Relaxed structures: Hf2Zr2CrN5

In Hf2Zr2CrN5, the spins of the Cr atoms were started parallel, alternating in sign from one plane of Cr to the next, or absent. Indices refer to the conventional cell of the ordered crystal (Immm). The atoms, the lattice and the sizes of the moments relaxed in each state.

Hf2Zr2CrN5 (Immm), spins ferromagnetic, relaxed in r2SCAN (our DFT code):
{"group": "Immm", "cell": {"a": 3.178, "b": 4.529, "c": 15.844}, "sites": [["Cr", "2a", 0, 0, 0], ["Hf", "4i", 0, 0, 0.1998], ["N", "2d", 0, 0.5, 0], ["N", "4j", 0, 0.5, 0.2017], ["N", "4j", 0, 0.5, 0.4045], ["Zr", "4i", 0, 0, 0.4027]]}

Hf2Zr2CrN5 (Immm), spins alternating (001) planes, relaxed in PBEsol (VASP):
{"group": "Immm", "cell": {"a": 3.155, "b": 4.491, "c": 15.633}, "sites": [["Cr", "2a", 0, 0, 0], ["Hf", "4i", 0, 0, 0.198], ["N", "2d", 0, 0.5, 0], ["N", "4j", 0, 0.5, 0.2023], ["N", "4j", 0, 0.5, 0.4053], ["Zr", "4i", 0, 0, 0.4031]]}

Hf2Zr2CrN5 (Immm), spins alternating (001) planes, relaxed in r2SCAN (our DFT code):
{"group": "Immm", "cell": {"a": 3.178, "b": 4.531, "c": 15.827}, "sites": [["Cr", "2a", 0, 0, 0], ["Hf", "4i", 0, 0, 0.1997], ["N", "2d", 0, 0.5, 0], ["N", "4j", 0, 0.5, 0.2018], ["N", "4j", 0, 0.5, 0.4047], ["Zr", "4i", 0, 0, 0.4024]]}

Hf2Zr2CrN5 (started in Immm), spins alternating (110) planes, relaxed in PBEsol (VASP):
{"group": "C2/m", "cell": {"a": 5.479, "b": 15.642, "c": 5.479, "beta": 109.76}, "sites": [["Cr", "2a", 0, 0, 0], ["Cr", "2d", 0, 0.5, 0.5], ["Hf", "4g", 0, 0.1984, 0], ["Hf", "4h", 0, 0.3016, 0.5], ["N", "4i", 0.2497, 0, 0.7503], ["N", "8j", 0.25, 0.4057, 0.75], ["N", "8j", 0.25, 0.2975, 0.25], ["Zr", "4g", 0, 0.4029, 0], ["Zr", "4h", 0, 0.0971, 0.5]]}

Hf2Zr2CrN5 (Immm), no spin, relaxed in PBEsol (VASP):
{"group": "Immm", "cell": {"a": 3.153, "b": 4.47, "c": 15.571}, "sites": [["Cr", "2a", 0, 0, 0], ["Hf", "4i", 0, 0, 0.1963], ["N", "2d", 0, 0.5, 0], ["N", "4j", 0, 0.5, 0.2024], ["N", "4j", 0, 0.5, 0.4044], ["Zr", "4i", 0, 0, 0.4043]]}

Hf2Zr2CrN5 (Immm), no spin, relaxed in r2SCAN (our DFT code):
{"group": "Immm", "cell": {"a": 3.177, "b": 4.501, "c": 15.752}, "sites": [["Cr", "2a", 0, 0, 0], ["Hf", "4i", 0, 0, 0.1964], ["N", "2d", 0, 0.5, 0], ["N", "4j", 0, 0.5, 0.2019], ["N", "4j", 0, 0.5, 0.4017], ["Zr", "4i", 0, 0, 0.4055]]}
